Relaxed structures: LaPdAl11

One point defect at a time was put into LaPdAl11: Al vacancy (next to 10 Al); Al vacancy (next to 9 Al, 2 La and 1 Pd); O interstitial. The perfect cell has 26 atoms. Its lattice was held, and the atoms relaxed.

LaPdAl11 (P-1), relaxed in r2SCAN:
{"group": "P-1", "cell": {"a": 5.227, "b": 6.886, "c": 7.213, "alpha": 82.68, "beta": 70.37, "gamma": 67.7}, "sites": [["Al", "1b", 0, 0, 0.5], ["Al", "1c", 0, 0.5, 0], ["Al", "1e", 0.5, 0.5, 0], ["Al", "2i", 0.0058, 0.6448, 0.3562], ["Al", "2i", 0.279, 0.2216, 0.23], ["Al", "2i", 0.3496, 0.6448, 0.6436], ["Al", "2i", 0.4997, 0.2217, 0.7699], ["La", "1a", 0, 0, 0], ["Pd", "1f", 0.5, 0, 0.5]]}

LaPdAl11 (P-1), relaxed in PBEsol:
{"group": "P-1", "cell": {"a": 5.235, "b": 6.865, "c": 7.221, "alpha": 82.61, "beta": 70.27, "gamma": 67.59}, "sites": [["Al", "1b", 0, 0, 0.5], ["Al", "1c", 0, 0.5, 0], ["Al", "1e", 0.5, 0.5, 0], ["Al", "2i", 0.0024, 0.6463, 0.3564], ["Al", "2i", 0.2813, 0.2194, 0.2273], ["Al", "2i", 0.3511, 0.6463, 0.6438], ["Al", "2i", 0.4992, 0.2191, 0.7728], ["La", "1a", 0, 0, 0], ["Pd", "1f", 0.5, 0, 0.5]]}

LaPdAl11 (P-1), relaxed in r2SCAN+rVV10:
{"group": "P-1", "cell": {"a": 5.217, "b": 6.88, "c": 7.196, "alpha": 82.66, "beta": 70.31, "gamma": 67.72}, "sites": [["Al", "1b", 0, 0, 0.5], ["Al", "1c", 0, 0.5, 0], ["Al", "1e", 0.5, 0.5, 0], ["Al", "2i", 0.0055, 0.6448, 0.3562], ["Al", "2i", 0.2795, 0.2212, 0.2294], ["Al", "2i", 0.3498, 0.6449, 0.6436], ["Al", "2i", 0.4995, 0.2213, 0.7706], ["La", "1a", 0, 0, 0], ["Pd", "1f", 0.5, 0, 0.5]]}

A neutral Al vacancy (next to 10 Al) in LaPdAl11 (P-1), 26-atom cell, relaxed in r2SCAN:
25
Lattice="-2.6132 -6.3708 -0.0165 -2.7608 0 -6.8117 7.8397 -6.3708 0.0494" pbc="T T T"
Al 1.286 -9.611 -6.772
Al -2.749 -7.786 -5.26
Al -2.802 -4.914 -5.291
Al 2.547 -7.841 -5.238
Al 2.483 -4.977 -5.227
Al 2.486 -10.494 -4.355
Al -0.093 -8.629 -4.371
Al -0.119 -4.101 -4.381
Al 5.108 -8.634 -4.343
Al -1.376 -6.352 -3.432
Pd 1.233 -6.371 -3.389
Pd -1.38 0 -3.406
Al 3.842 -6.389 -3.347
Al 2.585 -8.64 -2.397
Al -2.642 -4.108 -2.436
Al 2.559 -4.112 -2.408
Al -0.02 -2.248 -2.424
Al -0.017 -7.764 -1.552
Al 5.268 -7.827 -1.488
Al 5.215 -4.956 -1.519
Al -0.082 -4.901 -1.541
La 2.613 -6.371 0.016
Al 3.92 -3.185 0.025
Al 1.18 -3.13 -0.007
La 0 0 0

A neutral Al vacancy (next to 10 Al) in LaPdAl11 (P-1), 26-atom cell, relaxed in PBEsol:
25
Lattice="-2.6172 -6.3462 -0.0144 -2.7597 0 -6.8121 7.8517 -6.3462 0.0432" pbc="T T T"
Al 1.308 -9.589 -6.773
Al 2.567 -7.8 -5.268
Al -2.752 -7.741 -5.277
Al -2.815 -4.907 -5.319
Al 2.489 -4.976 -5.249
Al 2.513 -10.461 -4.364
Al -0.065 -8.587 -4.376
Al 5.124 -8.593 -4.353
Al -0.106 -4.093 -4.385
Al -1.376 -6.329 -3.439
Pd 1.237 -6.346 -3.392
Pd -1.38 0 -3.406
Al 3.851 -6.364 -3.345
Al 2.581 -8.599 -2.398
Al -2.649 -4.099 -2.43
Al 2.54 -4.105 -2.407
Al -0.038 -2.231 -2.419
Al 5.29 -7.785 -1.464
Al -0.014 -7.716 -1.535
Al 5.227 -4.951 -1.506
Al -0.093 -4.892 -1.516
La 2.617 -6.346 0.014
Al 3.926 -3.173 0.022
Al 1.167 -3.104 -0.01
La 0 0 0

A neutral Al vacancy (next to 10 Al) in LaPdAl11 (P-1), 26-atom cell, relaxed in r2SCAN+rVV10:
25
Lattice="-2.6084 -6.3662 -0.0153 -2.7528 0 -6.7917 7.8253 -6.3662 0.0459" pbc="T T T"
Al 1.289 -9.606 -6.754
Al -2.797 -4.912 -5.28
Al -2.742 -7.777 -5.249
Al 2.546 -7.834 -5.229
Al 2.48 -4.976 -5.218
Al -0.089 -8.623 -4.359
Al -0.116 -4.099 -4.37
Al 2.485 -10.487 -4.344
Al 5.1 -8.627 -4.333
Pd 1.232 -6.366 -3.381
Al -1.372 -6.348 -3.423
Pd -1.376 0 -3.396
Al 3.836 -6.385 -3.338
Al 2.58 -8.634 -2.391
Al -2.636 -4.106 -2.428
Al 2.553 -4.11 -2.402
Al -0.021 -2.246 -2.417
Al -0.016 -7.756 -1.543
Al 5.261 -7.82 -1.481
Al 5.206 -4.955 -1.512
Al -0.082 -4.899 -1.532
La 2.608 -6.366 0.015
Al 3.913 -3.183 0.023
Al 1.175 -3.126 -0.007
La 0 0 0

A neutral Al vacancy (next to 9 Al, 2 La and 1 Pd) in LaPdAl11 (P-1), 26-atom cell, relaxed in r2SCAN:
25
Lattice="-2.6132 -6.3708 -0.0165 -2.7608 0 -6.8117 7.8397 -6.3708 0.0494" pbc="T T T"
Al 1.155 -9.551 -6.78
La -0.148 -6.353 -6.777
Al -1.443 -3.146 -6.783
Al -1.474 -9.452 -6.695
Al 2.5 -7.792 -5.217
Al -2.781 -4.958 -5.24
Al 2.488 -4.974 -5.219
Al -0.071 -8.661 -4.368
Al -0.126 -4.102 -4.36
Al -2.604 -2.255 -4.381
Al 2.499 -10.483 -4.349
Al -1.422 -6.455 -3.551
Pd 1.237 -6.36 -3.385
Al 3.863 -6.375 -3.384
Pd 6.459 -6.363 -3.322
Al -2.656 -4.132 -2.45
Al -0.067 -2.259 -2.472
Al 2.581 -8.628 -2.393
Al 2.572 -4.121 -2.4
Al -0.023 -7.794 -1.594
Al -0.033 -4.998 -1.558
Al 5.209 -7.783 -1.527
Al 5.18 -4.939 -1.492
Al -1.302 -3.189 -0.025
La -0.001 -0.013 -0.001

A neutral Al vacancy (next to 9 Al, 2 La and 1 Pd) in LaPdAl11 (P-1), 26-atom cell, relaxed in PBEsol:
25
Lattice="-2.6172 -6.3462 -0.0144 -2.7597 0 -6.8121 7.8517 -6.3462 0.0432" pbc="T T T"
Al 1.16 -9.514 -6.789
La -0.122 -6.328 -6.774
Al -1.441 -3.134 -6.77
Al -1.472 -9.378 -6.65
Al -2.791 -5.021 -5.317
Al 2.51 -7.749 -5.237
Al 2.489 -4.959 -5.228
Al 2.542 -10.452 -4.357
Al -0.037 -8.62 -4.35
Al -0.131 -4.098 -4.36
Al -2.557 -2.232 -4.395
Al -1.422 -6.438 -3.564
Pd 3.851 -12.676 -3.354
Al 3.873 -6.35 -3.394
Pd 1.24 -6.34 -3.375
Al -2.678 -4.128 -2.472
Al -0.07 -2.238 -2.475
Al 2.564 -8.582 -2.391
Al 2.565 -4.114 -2.384
Al -0.025 -7.738 -1.554
Al 5.22 -7.737 -1.523
Al -0.032 -4.988 -1.542
Al 5.178 -4.92 -1.482
La 7.823 -6.353 0.023
Al -1.306 -3.178 -0.031

A neutral Al vacancy (next to 9 Al, 2 La and 1 Pd) in LaPdAl11 (P-1), 26-atom cell, relaxed in r2SCAN+rVV10:
25
Lattice="-2.6084 -6.3662 -0.0153 -2.7528 0 -6.7917 7.8253 -6.3662 0.0459" pbc="T T T"
Al 1.156 -9.544 -6.763
La -0.144 -6.349 -6.76
Al -1.437 -3.142 -6.76
Al -1.468 -9.439 -6.671
Al 2.498 -7.784 -5.208
Al -2.775 -4.965 -5.236
Al 2.485 -4.971 -5.21
Al -0.066 -8.654 -4.354
Al -2.597 -2.253 -4.369
Al 2.5 -10.476 -4.338
Al -0.125 -4.101 -4.348
Al -1.419 -6.452 -3.542
Pd 1.235 -6.355 -3.378
Al 3.857 -6.369 -3.376
Pd 6.449 -6.359 -3.318
Al -0.066 -2.256 -2.466
Al 2.576 -8.622 -2.387
Al -2.652 -4.131 -2.444
Al 2.569 -4.118 -2.392
Al -0.022 -7.783 -1.585
Al 5.2 -7.775 -1.521
Al -0.031 -4.996 -1.55
Al 5.171 -4.937 -1.485
Al -1.3 -3.187 -0.025
La -0.002 -0.013 -0.002

A neutral O interstitial in LaPdAl11 (P-1), 26-atom cell, relaxed in r2SCAN:
27
Lattice="-2.6132 -6.3708 -0.0165 -2.7608 0 -6.8117 7.8397 -6.3708 0.0494" pbc="T T T"
O -2.779 -6.371 -6.81
La -0.044 -6.39 -6.779
Al 1.139 -3.221 -6.778
Al -2.764 -7.779 -5.299
Al -2.765 -4.953 -5.288
Al 2.445 -7.799 -5.152
Al 2.446 -4.946 -5.156
Al 2.495 -10.489 -4.365
Al -0.172 -8.645 -4.374
Al 5.107 -8.614 -4.354
Al -0.165 -4.108 -4.377
Pd -3.989 -6.381 -3.512
Al -1.398 -6.371 -3.406
Al 3.828 -6.371 -3.373
Pd 1.192 -6.361 -3.299
Al 2.549 -8.624 -2.397
Al -2.626 -4.097 -2.438
Al 2.55 -4.128 -2.392
Al -0.019 -2.263 -2.419
Al 5.21 -7.795 -1.589
Al 5.211 -4.943 -1.594
Al -0.032 -7.789 -1.524
Al -0.033 -4.962 -1.513
Al 3.902 -9.556 0.025
Al 6.517 -9.521 0.032
La 7.7 -6.352 0.034
Al 1.288 -3.185 0.008

A neutral O interstitial in LaPdAl11 (P-1), 26-atom cell, relaxed in PBEsol:
27
Lattice="-2.6172 -6.3462 -0.0144 -2.7597 0 -6.8121 7.8517 -6.3462 0.0432" pbc="T T T"
La -0.061 -6.368 -6.783
O -2.778 -6.344 -6.81
Al 1.145 -3.208 -6.783
Al -2.765 -7.753 -5.293
Al -2.767 -4.933 -5.284
Al 2.453 -7.751 -5.179
Al 2.455 -4.946 -5.186
Al 2.507 -10.456 -4.368
Al -0.151 -8.605 -4.378
Al 5.125 -8.568 -4.357
Al -0.144 -4.105 -4.38
Pd -3.991 -6.357 -3.502
Al -1.398 -6.346 -3.406
Al 3.837 -6.346 -3.377
Pd 1.195 -6.335 -3.309
Al 2.549 -8.582 -2.401
Al -2.645 -4.088 -2.434
Al 2.549 -4.125 -2.397
Al -0.035 -2.241 -2.418
Al 5.218 -7.746 -1.568
Al 5.22 -4.942 -1.575
Al -0.029 -7.761 -1.53
Al -0.031 -4.94 -1.519
Al 3.908 -9.519 0.022
Al 6.528 -9.484 0.028
La 7.734 -6.325 0.028
Al 1.29 -3.173 0.007

A neutral O interstitial in LaPdAl11 (P-1), 26-atom cell, relaxed in r2SCAN+rVV10:
27
Lattice="-2.6084 -6.3662 -0.0153 -2.7528 0 -6.7917 7.8253 -6.3662 0.0459" pbc="T T T"
La -0.046 -6.384 -6.762
Al 1.139 -3.216 -6.761
Al -2.757 -7.775 -5.281
Al -2.758 -4.95 -5.271
Al 2.444 -4.945 -5.15
Al 2.443 -7.79 -5.145
Al 2.491 -10.482 -4.354
Al -0.166 -8.637 -4.362
Al -0.16 -4.106 -4.364
Al 5.099 -8.607 -4.343
Pd -3.981 -6.377 -3.498
Al -1.394 -6.366 -3.396
Al 3.822 -6.366 -3.365
Pd 1.192 -6.356 -3.294
Al 2.545 -8.617 -2.392
Al -2.623 -4.095 -2.43
Al 2.546 -4.125 -2.387
Al -0.02 -2.26 -2.412
Al 5.201 -7.787 -1.58
Al 5.202 -4.942 -1.585
Al -0.031 -7.782 -1.52
Al -0.032 -4.957 -1.511
Al 3.895 -9.549 0.023
Al 6.505 -9.516 0.03
O -0.018 -6.367 0
La 7.69 -6.348 0.032
Al 1.286 -3.183 0.008
